Monoclinic Sn4Ge7C5 from first principles

The starting structure is that of Ge (P6_3/mmc), with 5/16 of the Ge replaced by C and 1/4 of the Ge replaced by Sn in one ordered arrangement.

How was it computed?
Structure relaxed by r2SCAN in the program VASP. Also run on that structure: the hybrid HSE06 (VASP). Relaxed separately: PBEsol (GPAW).

Computing times, on virtual CPUs of a shared Intel Xeon server
Method | k-points | One run
r2SCAN (VASP) | 7×11×2 | not given
r2SCAN (GPAW) | 7×11×2 | 6.1 min on 8 CPUs
PBEsol (GPAW) | 7×11×2 | 2.8 min on 8 CPUs
HSE06 (VASP) | 6×10×2 | not given
One run is the wall time to compute the 16-atom cell from scratch, at fixed geometry with those k-points, plus any analysis of its bands, orbitals and charges, which differs between methods. HSE06 (VASP) takes its exact exchange from every second k-point along each axis.

A machine-learned potential finds that this structure, once disturbed, distorts and gains at least 10 meV per atom. The formation energy's elemental references include diamond-cubic C. HSE06 tends to make a metal's bands too wide and its moments too large, so a GGA is often nearer to measurement. The density of states is a broadened average over interpolated bands, and can be 20% or more from the value at the Fermi level itself.

Where are the atoms?
Monoclinic, Pm (No. 6), with a = 5.410 Å, b = 3.197 Å, c = 17.258 Å, β = 92.6°
C 1a (0.665, 0, 0.1808), 1b (0.773, 1/2, 0.6429), 1a (0.247, 0, 0.7193), 1a (0.390, 0, 0.7936), 1a (0.677, 0, 0.8002)
Ge 1b (0.811, 1/2, 0.1306), 1a (0.296, 0, 0.1563), 1a (0.725, 0, 0.2944), 1a (0.180, 0, 0.2995), 1a (0.869, 0, 0.7033), 1b (0.805, 1/2, 0.8618), 1b (0.255, 1/2, 0.8595)
Sn 1b (0.544, 1/2, 0.9902), 1b (0.945, 1/2, 0.5257), 1b (0.451, 1/2, 0.4057), 1b (0.369, 1/2, 0.6360)

What is known of its stability?
At 0 K, the machine-learned potential PET-OMat-S finds it unstable, with imaginary vibration in a supercell of 64 atoms (down to 71i cm⁻¹). In r2SCAN it is unstable against its elements.

What does the calculation predict?
Method | Formation energy (eV/atom) | Volume per atom (Å³) | Density of states within 0.4 eV of E_F (states/eV per atom)
r2SCAN | 0.579 | 18.64 | 0.26
HSE06 | n/a | n/a | 0.20
PBEsol | 0.524 | 18.01 | 0.27

It has no band gap in r2SCAN. It has none in HSE06 either.